Crystal record: Sn3SSe4Te (P3m1)

Sn3SSe4Te was built from Hf3SSe4Te (P3m1; itself made from HfSe2 by substitution) by replacing Hf by Sn.

We optimised the atoms and lattice with plane-wave PBE+D3(BJ), keeping the symmetry.

Computing times, on virtual CPUs of a shared Intel Xeon (Granite Rapids) server
Method | k-points | One run
PBE+D3(BJ) | 11×11×2 | 2.6 min on 1 CPU
r2SCAN | 11×11×2 | 81 s on 1 CPU
One run is the wall time to compute the 9-atom cell from scratch, at fixed geometry with those k-points, plus any analysis of its bands, orbitals and charges, which differs between methods.

The density of states is a broadened average over interpolated bands, and can be 20% or more from the value at the Fermi level itself. The formation energy's elemental references include the S8 molecule.

The crystal is trigonal (P3m1). Its primitive cell in JSON:
{"lattice_angstrom": [[3.842, 0.0, 0.0], [-1.921, 3.3273, 0.0], [0.0, 0.0, 18.2064]], "species": ["S", "Se", "Se", "Se", "Se", "Te", "Sn", "Sn", "Sn"], "fractional": [[0.6667, 0.3333, 0.9141], [0.6667, 0.3333, 0.2339], [0.3333, 0.6667, 0.08], [0.6667, 0.3333, 0.5891], [0.3333, 0.6667, 0.7646], [0.3333, 0.6667, 0.4264], [0.0, 0.0, 0.9928], [0.0, 0.0, 0.3216], [0.0, 0.0, 0.6776]]}

Property | PBE+D3(BJ)
Formation energy (eV/atom) | −0.334
Volume per atom (Å³) | 25.86
Density of states at E_F (states/eV per atom) | 0.19

It has no band gap in PBE+D3(BJ), and the states at the Fermi level are mainly Te p and Se p.